Relaxed structures: SnGe3Te4

Hydrostatic pressure was applied to SnGe3Te4. The atoms and the lattice relaxed at each pressure.

SnGe3Te4 (Pmmm), unstable to distortion according to a learned potential, relaxed in LDA (SIESTA):
{"group": "Pmmm", "cell": {"a": 4.228, "b": 6.006, "c": 8.491}, "sites": [["Ge", "1a", 0, 0, 0], ["Ge", "2t", 0.5, 0.5, 0.2474], ["Sn", "1c", 0, 0, 0.5], ["Te", "1e", 0, 0.5, 0], ["Te", "1g", 0, 0.5, 0.5], ["Te", "2s", 0.5, 0, 0.2376]]}

SnGe3Te4 (Pmmm), at 0.5 GPa, relaxed in r2SCAN (VASP):
{"group": "Pmmm", "cell": {"a": 4.273, "b": 6.065, "c": 8.575}, "sites": [["Ge", "1a", 0, 0, 0], ["Ge", "2t", 0.5, 0.5, 0.2468], ["Sn", "1c", 0, 0, 0.5], ["Te", "1e", 0, 0.5, 0], ["Te", "1g", 0, 0.5, 0.5], ["Te", "2s", 0.5, 0, 0.2379]]}

SnGe3Te4 (Pmmm), at 0.5 GPa, relaxed in PBEsol (VASP):
{"group": "Pmmm", "cell": {"a": 4.223, "b": 6.001, "c": 8.484}, "sites": [["Ge", "1a", 0, 0, 0], ["Ge", "2t", 0.5, 0.5, 0.2475], ["Sn", "1c", 0, 0, 0.5], ["Te", "1e", 0, 0.5, 0], ["Te", "1g", 0, 0.5, 0.5], ["Te", "2s", 0.5, 0, 0.2374]]}

SnGe3Te4 (Pmmm), at 0.5 GPa, relaxed in LDA (SIESTA):
{"group": "Pmmm", "cell": {"a": 4.217, "b": 5.988, "c": 8.468}, "sites": [["Ge", "1a", 0, 0, 0], ["Ge", "2t", 0.5, 0.5, 0.2474], ["Sn", "1c", 0, 0, 0.5], ["Te", "1e", 0, 0.5, 0], ["Te", "1g", 0, 0.5, 0.5], ["Te", "2s", 0.5, 0, 0.2376]]}

SnGe3Te4 (Pmmm), at 1 GPa, relaxed in r2SCAN (VASP):
{"group": "Pmmm", "cell": {"a": 4.26, "b": 6.046, "c": 8.55}, "sites": [["Ge", "1a", 0, 0, 0], ["Ge", "2t", 0.5, 0.5, 0.2468], ["Sn", "1c", 0, 0, 0.5], ["Te", "1e", 0, 0.5, 0], ["Te", "1g", 0, 0.5, 0.5], ["Te", "2s", 0.5, 0, 0.2379]]}

SnGe3Te4 (Pmmm), at 1 GPa, relaxed in PBEsol (VASP):
{"group": "Pmmm", "cell": {"a": 4.212, "b": 5.983, "c": 8.46}, "sites": [["Ge", "1a", 0, 0, 0], ["Ge", "2t", 0.5, 0.5, 0.2475], ["Sn", "1c", 0, 0, 0.5], ["Te", "1e", 0, 0.5, 0], ["Te", "1g", 0, 0.5, 0.5], ["Te", "2s", 0.5, 0, 0.2374]]}

SnGe3Te4 (Pmmm), at 1 GPa, relaxed in LDA (SIESTA):
{"group": "Pmmm", "cell": {"a": 4.206, "b": 5.972, "c": 8.445}, "sites": [["Ge", "1a", 0, 0, 0], ["Ge", "2t", 0.5, 0.5, 0.2475], ["Sn", "1c", 0, 0, 0.5], ["Te", "1e", 0, 0.5, 0], ["Te", "1g", 0, 0.5, 0.5], ["Te", "2s", 0.5, 0, 0.2376]]}

SnGe3Te4 (Pmmm), at 2 GPa, relaxed in r2SCAN (VASP):
{"group": "Pmmm", "cell": {"a": 4.237, "b": 6.011, "c": 8.501}, "sites": [["Ge", "1a", 0, 0, 0], ["Ge", "2t", 0.5, 0.5, 0.247], ["Sn", "1c", 0, 0, 0.5], ["Te", "1e", 0, 0.5, 0], ["Te", "1g", 0, 0.5, 0.5], ["Te", "2s", 0.5, 0, 0.2379]]}

SnGe3Te4 (Pmmm), at 2 GPa, relaxed in PBEsol (VASP):
{"group": "Pmmm", "cell": {"a": 4.19, "b": 5.949, "c": 8.416}, "sites": [["Ge", "1a", 0, 0, 0], ["Ge", "2t", 0.5, 0.5, 0.2476], ["Sn", "1c", 0, 0, 0.5], ["Te", "1e", 0, 0.5, 0], ["Te", "1g", 0, 0.5, 0.5], ["Te", "2s", 0.5, 0, 0.2373]]}

SnGe3Te4 (Pmmm), at 2 GPa, relaxed in LDA (SIESTA):
{"group": "Pmmm", "cell": {"a": 4.185, "b": 5.94, "c": 8.407}, "sites": [["Ge", "1a", 0, 0, 0], ["Ge", "2t", 0.5, 0.5, 0.2475], ["Sn", "1c", 0, 0, 0.5], ["Te", "1e", 0, 0.5, 0], ["Te", "1g", 0, 0.5, 0.5], ["Te", "2s", 0.5, 0, 0.2376]]}
